PdPtTe2 (R3m)

The starting structure is that of PtTe (R-3m), with half of the Pt replaced by Pd in one ordered arrangement.

How was it computed?
Structure relaxed by PBEsol in the program Quantum ESPRESSO. Relaxed separately: the machine-learned potential PET-OMAD-S.

Computing times, on virtual CPUs of a shared server
Method | k-points | One run
PBEsol (Quantum ESPRESSO) | 11×11×11 | 70 s on 6 CPUs
PET-OMAD-S | n/a | under 1 s on 1 CPU
One run is the wall time to compute the 4-atom cell from scratch, at fixed geometry with those k-points, plus any analysis of its bands, orbitals and charges, which differs between methods.

The density of states is a broadened average over interpolated bands, and can be 20% or more from the value at the Fermi level itself. The Fermi velocity is from interpolated bands, which at times puts it 10 to 20% too low.

Where are the atoms?
{"space_group": "R3m (No. 160, hexagonal axes)", "abc_angstrom": [3.989, 3.989, 19.448], "angles": [90, 90, 120], "sites": [["Pd", "3a", 0, 0, 0.3689], ["Te", "3a", 0, 0, 0.9007], ["Te", "3a", 0, 0, 0.0994], ["Pt", "3a", 0, 0, 0.631]]}

What does the calculation predict?
Property | Method and value
Formation energy (eV/atom) | PBEsol gives −0.258, PET-OMAD-S gives −0.268
Volume per atom (Å³) | PBEsol gives 22.34, PET-OMAD-S gives 22.17
Bulk modulus (GPa) | PET-OMAD-S gives 73
Density of states at E_F (states/eV per atom) | PBEsol gives 0.49
Mean Fermi velocity (10⁵ m/s) | PBEsol gives 8.0

It has no band gap in PBEsol. In VASP, PBEsol gives a formation energy of −0.315 eV/atom.

What is known of its stability?
At 0 K, PET-OMAD-S finds no imaginary vibration in a supercell of 32 atoms.